Relaxed structures from a DFT study of Sn on Ba's site in BaTiO3 (P4mm)

They can include metastable forms and reference structures, such as a clean host or a free molecule. Learned potentials proposed many of the starting structures, and made any amorphous part.

A periodic cell (Ba11O36SnTi12, charge +1, net moment 1 μB), relaxed in HSE06:
60
Lattice="-3.972 -7.944 -4.1134 3.972 -7.944 4.1134 -7.944 3.972 4.1134" pbc="T T T"
Ti -5.887 -6.046 -2.207
O -1.955 -11.94 -1.997
O -3.944 -9.949 -1.971
O -5.974 -7.915 -1.971
O -1.947 -7.938 -1.977
O -7.966 -5.934 -2
O -3.954 -5.924 -1.984
O -1.956 -3.94 -2.007
Ba -3.978 -7.94 -0.061
Ba -7.961 -3.987 -0.044
Ba -3.995 -3.982 -0.025
O -2.002 -13.882 0.144
O -9.918 -5.973 0.141
O -1.985 -5.962 0.134
O -5.96 -1.976 0.141
O -1.997 -2.001 0.123
O -5.963 -9.93 0.181
O -1.99 -9.924 0.151
O -5.96 -5.964 0.151
Ti -2.003 -9.978 1.937
Ti -2.057 -5.998 1.926
Ti -10.036 -5.895 1.904
Ti -6.04 -5.935 1.938
Ti -9.984 -2.06 1.905
Ti -6.011 -2.011 1.932
Ti -2.005 -1.992 1.891
Ti -5.898 -9.85 1.96
O -1.972 -11.872 2.118
O -3.987 -9.948 2.12
O 0.03 -9.9 2.105
O -5.973 -7.969 2.126
O -1.984 -7.928 2.122
O -7.904 -5.953 2.119
O -3.942 -5.961 2.111
O 0.044 -5.981 2.109
O -5.941 -3.963 2.108
O -1.965 -3.954 2.107
O -7.91 -1.986 2.114
O -3.941 -1.968 2.104
O -5.975 0.027 2.115
O -6.079 -11.916 2.247
O -7.926 -10.056 2.246
O 2.124 -7.939 2.236
Ba -3.964 -3.962 3.982
Ba -7.97 -7.964 4.068
Ba 0.025 -7.958 4.063
Ba -3.965 -7.93 4.084
Ba -7.952 -3.971 4.085
Ba -0.018 -3.975 4.071
Ba -7.97 0.016 4.072
Ba -3.982 -0.008 4.074
O -5.931 -9.913 4.259
O -5.941 -5.945 4.259
O -1.985 -5.944 4.272
O -5.937 -1.994 4.262
Ti -6.036 -6.048 6.053
Ti -1.894 -6.037 6.064
Ti -6.051 -1.901 6.057
O -3.967 -5.833 6.346
Sn -3.979 -3.983 7.374

A periodic cell (Ba11O36SnTi12), relaxed in HSE06:
60
Lattice="-3.972 -7.944 -4.1134 3.972 -7.944 4.1134 -7.944 3.972 4.1134" pbc="T T T"
Ti -5.952 -5.971 -2.186
O -1.972 -11.932 -1.984
O -7.948 -5.942 -1.988
O -3.953 -5.912 -1.954
O -1.967 -3.933 -1.991
O -3.948 -9.96 -1.948
O -5.99 -7.931 -1.946
O -1.946 -7.934 -1.948
Ba -3.992 -7.928 -0.045
Ba -7.973 -3.972 -0.034
Ba -3.998 -3.961 -0.015
Ba -0.035 -3.947 -0.036
O -2.012 -1.997 0.145
O -2.015 -13.867 0.154
O -5.961 -9.923 0.178
O -1.991 -9.923 0.165
O -9.906 -5.981 0.155
O -5.965 -5.954 0.169
O -1.989 -5.955 0.155
O -5.961 -1.978 0.157
Ti -10.026 -5.906 1.926
Ti -2.048 -5.934 1.947
Ti -10.014 -2.041 1.927
Ti -2.011 -1.925 1.923
Ti -5.95 -9.889 1.965
Ti -2.017 -9.919 1.953
Ti -6.03 -5.94 1.96
Ti -6.018 -1.987 1.954
O -1.977 -11.907 2.135
O -3.977 -9.938 2.131
O 0.025 -9.909 2.118
O -5.965 -7.958 2.14
O -1.984 -7.958 2.137
O -3.943 -5.962 2.129
O 0.04 -5.976 2.122
O -7.908 -5.95 2.134
O -5.946 -3.965 2.131
O -1.97 -3.99 2.127
O -7.905 -1.98 2.128
O -3.94 -1.975 2.124
O -5.965 0.023 2.131
O -6.01 -11.913 2.177
O -7.925 -9.996 2.187
O 2.078 -7.935 2.196
Ba -3.974 -3.954 4.04
Ba -7.974 -7.952 4.078
Ba -3.979 -7.934 4.09
Ba 0.002 -7.939 4.08
Ba -7.963 -3.961 4.092
Ba -0.018 -3.962 4.093
Ba -3.987 0.005 4.088
O -5.929 -9.895 4.271
O -5.952 -5.944 4.27
O -1.984 -5.949 4.278
O -5.952 -1.983 4.269
Ti -6.013 -6.01 6.066
Ti -1.964 -5.981 6.071
Ti -6.025 -1.93 6.066
O -3.955 -5.883 6.291
Sn -4.018 -3.969 7.617

A periodic cell (Ba11O36SnTi12, charge +2), relaxed in DD-RSH-CAM:
60
Lattice="-3.972 -7.944 -4.1134 3.972 -7.944 4.1134 -7.944 3.972 4.1134" pbc="T T T"
Ti -5.884 -6.043 -2.163
Ti -2.088 -5.964 -2.161
Ti -2.175 -9.707 -2.118
O -8.013 -5.947 -1.958
O -3.967 -5.901 -1.973
O -1.98 -3.949 -1.994
O -5.95 -7.871 -1.853
O -1.974 -7.895 -1.859
O -3.916 -9.893 -1.715
Ba -0.079 -11.988 -0.065
Ba -8.01 -3.967 -0.074
Ba -0.022 -7.902 -0.008
Ba -4.001 -3.983 0.007
Ba -4.008 -7.893 0.065
O -1.969 -5.939 0.141
O -5.979 -1.976 0.139
O -2.04 -13.922 0.2
O -6.057 -9.947 0.218
O -1.945 -9.933 0.177
O -5.961 -5.935 0.178
O -10.41 -5.589 0.181
O -1.476 -1.607 0.18
Ti -2.041 -6.012 1.941
Ti -6.064 -1.983 1.922
Ti -1.995 -9.993 1.95
Ti -5.946 -9.889 1.992
O -7.969 -5.906 2.008
Ti -6.135 -5.884 1.953
O -1.879 -3.866 2.027
O -3.79 -1.946 1.964
Ti -1.931 -1.921 1.968
O -1.984 -11.862 2.131
O -4.034 -9.968 2.103
O 0.05 -9.934 2.123
O -6.067 -8.031 2.128
O -1.972 -7.933 2.104
O 0.119 -6.024 2.071
O -3.877 -5.947 2.117
O -5.947 -3.966 2.1
O -7.872 -1.975 2.126
O -5.943 0.015 2.112
O -7.944 -10.292 2.483
Ba -3.94 -3.948 3.927
Ba -3.983 -7.955 4.035
Ba 0.08 -7.987 4.037
O -6.034 -6.002 4.135
Ba 0.02 -3.985 4.074
Ba -7.963 -0.002 4.077
Ba -3.983 0.007 4.051
O -1.897 -5.967 4.157
O -5.915 -9.941 4.322
O -5.835 -2.022 4.256
Ti -6.054 -6.061 5.909
Ti -1.875 -6.051 5.927
O -3.973 -5.981 6.106
Ti -6.001 -1.924 6.052
O -5.898 -0.075 6.164
O -5.793 -4.108 6.258
O -2.156 -4.084 6.292
Sn -3.991 -4.346 7.323

A periodic cell (Ba11O36SnTi12, charge +1, net moment 1 μB), relaxed in DD-RSH-CAM:
60
Lattice="-3.972 -7.944 -4.1134 3.972 -7.944 4.1134 -7.944 3.972 4.1134" pbc="T T T"
Ti -5.887 -6.044 -2.21
O -1.957 -11.942 -2.001
O -3.94 -9.951 -1.982
O -5.976 -7.912 -1.983
O -1.95 -7.939 -1.984
O -7.968 -5.936 -2.001
O -3.956 -5.925 -1.989
O -1.96 -3.938 -2.009
Ba -3.985 -7.943 -0.068
Ba -7.963 -3.987 -0.051
Ba -3.996 -3.985 -0.031
O -9.916 -5.979 0.149
O -1.989 -5.965 0.145
O -2.003 -2.001 0.131
O -2.005 -13.881 0.152
O -5.959 -9.931 0.202
O -1.993 -9.922 0.163
O -5.958 -5.965 0.165
O -5.959 -1.977 0.152
Ti -2.003 -9.974 1.939
Ti -2.053 -5.995 1.927
Ti -10.035 -5.893 1.902
Ti -6.036 -5.937 1.943
Ti -9.987 -2.062 1.905
Ti -6.012 -2.013 1.932
Ti -2.003 -1.988 1.889
Ti -5.894 -9.848 1.972
O -1.972 -11.866 2.116
O -3.984 -9.945 2.121
O 0.031 -9.897 2.103
O -5.973 -7.969 2.128
O -1.985 -7.922 2.119
O -7.895 -5.952 2.116
O -3.933 -5.961 2.112
O 0.049 -5.981 2.106
O -5.943 -3.965 2.104
O -1.964 -3.948 2.104
O -7.908 -1.989 2.111
O -3.936 -1.969 2.102
O -5.976 0.026 2.113
O -6.077 -11.918 2.242
O -7.923 -10.056 2.243
O 2.122 -7.939 2.234
Ba -3.963 -3.96 3.974
Ba -7.971 -7.963 4.065
Ba 0.018 -7.957 4.061
Ba -3.968 -7.935 4.082
Ba -7.958 -3.971 4.075
Ba -0.017 -3.974 4.066
Ba -7.976 0.012 4.064
Ba -3.975 -0.009 4.069
O -5.931 -9.913 4.27
O -5.942 -5.944 4.274
O -1.985 -5.945 4.288
O -5.938 -1.994 4.273
Ti -6.038 -6.051 6.059
Ti -1.893 -6.039 6.07
Ti -6.05 -1.899 6.059
O -3.968 -5.835 6.342
Sn -3.975 -3.983 7.344

A periodic cell (Ba11O36SnTi12), relaxed in DD-RSH-CAM:
60
Lattice="-3.972 -7.944 -4.1134 3.972 -7.944 4.1134 -7.944 3.972 4.1134" pbc="T T T"
Ti -5.952 -5.971 -2.191
O -1.97 -11.93 -1.987
O -3.951 -9.956 -1.952
O -5.984 -7.929 -1.955
O -7.948 -5.942 -1.989
O -3.953 -5.913 -1.958
O -1.967 -3.933 -1.993
O -1.947 -7.934 -1.95
Ba -3.99 -7.927 -0.043
Ba -7.975 -3.973 -0.036
Ba -3.996 -3.961 -0.014
O -2.022 -13.86 0.164
O -5.956 -9.919 0.188
O -1.993 -9.924 0.174
O -9.901 -5.986 0.166
O -5.963 -5.956 0.179
O -1.988 -5.957 0.16
O -5.959 -1.978 0.165
O -2.017 -2.002 0.151
Ti -10.036 -5.901 1.922
Ti -2.055 -5.932 1.944
Ti -10.019 -2.048 1.924
Ti -2.016 -1.922 1.914
Ti -5.948 -9.884 1.966
Ti -2.02 -9.918 1.952
Ti -6.038 -5.938 1.959
Ti -6.022 -1.989 1.952
O -1.978 -11.904 2.134
O -3.975 -9.94 2.131
O 0.026 -9.911 2.114
O -5.966 -7.956 2.136
O -1.983 -7.957 2.134
O -3.944 -5.963 2.129
O 0.038 -5.98 2.117
O -7.909 -5.949 2.136
O -5.945 -3.964 2.128
O -1.969 -3.991 2.126
O -7.903 -1.98 2.129
O -3.937 -1.974 2.124
O -5.963 0.023 2.125
O -6.022 -11.913 2.182
O -7.924 -10.007 2.191
O 2.091 -7.933 2.199
Ba -3.974 -3.954 4.031
Ba -7.975 -7.956 4.072
Ba -3.978 -7.933 4.09
Ba 0.008 -7.942 4.072
Ba -7.957 -3.962 4.092
Ba -0.022 -3.964 4.087
Ba -7.978 0.028 4.075
Ba -3.985 0.003 4.084
O -5.924 -9.891 4.282
O -1.98 -5.954 4.287
O -5.952 -5.948 4.276
O -5.951 -1.98 4.276
Ti -6.018 -6.014 6.064
Ti -1.958 -5.985 6.072
Ti -6.032 -1.923 6.065
O -3.952 -5.87 6.297
Sn -4.015 -3.97 7.61
